Cubic Mo3Fe3C from first principles

The starting structure is Materials Project mp-1193060.

Method
VASP relaxed the atoms and the lattice in PBE, with PBE PAW potentials (C, Fe_pv, Mo_pv), a 520 eV cutoff, Gaussian smearing of 0.1 eV and 4×4×4 k-points along the computed cell's own vectors. The spins are collinear and spin–orbit coupling is left out, so no moment has an orbital part. An atom's moment is the part within a sphere round it, so the atoms' moments needn't add up to the cell's. In a test, such moments on V to Ni lay typically 0.2 to 0.4 μB from measured ordered moments. In a test, a search of spin orders like the one below ended with antiparallel spins for three in four known antiferromagnets, and with parallel ones for seven in eight ferromagnets.

Computing times, on virtual CPUs of a shared Intel Xeon server
Method | k-points | Work | Runs | Total CPU time
PBE (VASP) | 4×4×4 | 1 cell of 28 atoms, relaxed | 4 | 12 h
A total includes any relaxation, mostly from another method's geometry, and further runs for band edges, spin states, other properties or references, whose cells and meshes can differ.

The PBE formation energy is against the pure elements, each relaxed by the same method, and has no fitted corrections. In a test on known compounds, such values lay typically 0.05 eV per atom from measured enthalpies, and over 0.18 in one case of ten. It doesn't show whether the crystal is stable against other compounds.

Structure
The crystal is cubic, Fd-3m (No. 227, origin choice 1), with a = 11.029 Å. These and the sites are of the conventional cell, and the computed one has 28 atoms.

Element | Site | Position | Spin moment in PBE (μB)
C | 16d | 0.1250, 0.1250, 0.6250 | 0.00
Fe | 16c | 0.1250, 0.1250, 0.1250 | 1.02
Fe | 32e | 0.1727, 0.1727, 0.3273 | −0.22
Mo | 48f | 0, 0, 0.2983 | −0.01

Results
Property | Method and value
Net spin moment of the 28-atom cell | PBE gives 2.15 μB
Formation energy | PBE gives −0.057 eV/atom
Volume | PBE gives 11.98 Å³ per atom

In PBE the state given has antiparallel spins that don't cancel, and no gap or one of under 0.1 eV. Its spins started with sizes of 3 μB on Fe. The crystal was first relaxed from a start with parallel spins, and two other patterns of signs were then tried at that geometry. The first state is the one given. The nearest other had antiparallel spins that don't cancel, with a net moment of 0.92 μB for this cell, and lay within 1 meV per atom of Fe of it, above or below. So small a difference leaves the true order open. The relaxation kept the symmetry of the atoms and their starting spins. Any distortions of under 0.02 Å were then averaged out.

Experiment
The measured lattice constant a is 11.099 Å (Errandonea et al., 2012; one of 2 reports), while PBE gives 11.029 Å.